Relaxed structures: La2NiAu2

Films of La2NiAu2 with (010) faces were cut to different thicknesses. Each has the bulk's composition, and bare surfaces. Indices refer to the conventional cell of the ordered crystal (C2/m). The in-plane lattice was held at the bulk's, and all atoms relaxed.

The (010) surface of La2NiAu2 (C2/m), 4.0 Å film, relaxed in r2SCAN:
20
Lattice="11.8609 -0.0432 0 -4.9243 10.1471 0 0 0 14.9903" pbc="T T F"
La 9.676 2.59 5.888
La -2.739 7.514 5.888
La 5.601 4.206 6.768
La 1.335 5.898 6.768
Au 6.476 1.342 6.936
Au 0.461 8.762 6.936
Ni 0.842 2.474 7.063
Ni 6.094 7.63 7.063
Au 10.538 0.114 7.346
Au -3.601 9.99 7.346
Au -1.139 4.917 7.645
Au 8.076 5.187 7.645
Ni 8.557 2.557 7.927
Ni -1.62 7.547 7.927
Au 2.923 3.688 8.054
Au 4.014 6.416 8.054
La 3.798 0.824 8.222
La 3.139 9.28 8.222
La -0.277 2.441 9.102
La 7.214 7.663 9.102

The (010) surface of La2NiAu2 (C2/m), 6.0 Å film, relaxed in r2SCAN:
30
Lattice="11.8609 -0.0432 0 -4.9243 10.1471 0 0 0 16.9806" pbc="T T F"
Au 6.265 1.333 6.459
Au 0.671 8.771 6.459
Au 10.371 0.202 6.587
La 9.021 2.97 6.641
La 5.45 4.446 6.643
La 1.486 5.658 6.643
La -2.085 7.134 6.641
Au -3.435 9.902 6.587
Ni 2.512 2.106 6.657
Ni 4.424 7.997 6.657
La 3.917 0.579 8.49
La 0.456 1.988 8.49
Ni 6.867 2.827 8.49
Au 3.144 3.706 8.49
Au -0.962 4.758 8.49
Au 7.899 5.346 8.49
Au 3.793 6.398 8.49
Ni 0.07 7.277 8.49
La 6.481 8.116 8.49
La 3.02 9.525 8.49
Ni 2.512 2.106 10.323
La 9.021 2.97 10.34
La 5.45 4.446 10.338
La 1.486 5.658 10.338
La -2.085 7.134 10.34
Ni 4.424 7.997 10.323
Au 10.371 0.202 10.393
Au -3.435 9.902 10.393
Au 6.265 1.333 10.522
Au 0.671 8.771 10.522

The (010) surface of La2NiAu2 (C2/m), 8.0 Å film, relaxed in r2SCAN:
40
Lattice="11.8609 -0.0432 0 -4.9243 10.1471 0 0 0 18.9709" pbc="T T F"
Au 6.247 1.354 6.259
Au 0.689 8.75 6.259
Au 10.403 0.114 6.533
Au -3.466 9.99 6.533
La 9.011 2.913 6.637
La -2.075 7.191 6.637
Ni 2.404 2.278 6.698
Ni 4.532 7.826 6.698
La 5.366 4.536 6.763
La 1.57 5.568 6.763
La 3.97 0.593 8.232
La 2.967 9.511 8.232
Ni 6.904 2.859 8.284
Au -0.967 4.769 8.336
Au 7.904 5.335 8.336
Ni 0.033 7.245 8.284
La 0.445 1.976 8.505
La 6.491 8.128 8.505
Au 3.156 3.675 8.703
Au 3.78 6.429 8.703
Au 6.243 1.355 10.268
Au 0.694 8.749 10.268
La 8.953 3.054 10.466
La -2.017 7.05 10.466
Au 10.366 0.262 10.635
Au -3.429 9.842 10.635
Ni 2.495 2.171 10.687
La 5.429 4.437 10.739
La 1.508 5.667 10.739
Ni 4.442 7.933 10.687
La 4.032 0.495 12.208
La 2.904 9.609 12.208
La 0.387 2.118 12.334
Ni 6.994 2.752 12.273
Ni -0.058 7.352 12.273
La 6.549 7.986 12.334
Au -1.004 4.917 12.438
Au 7.94 5.187 12.438
Au 3.151 3.676 12.712
Au 3.785 6.428 12.712
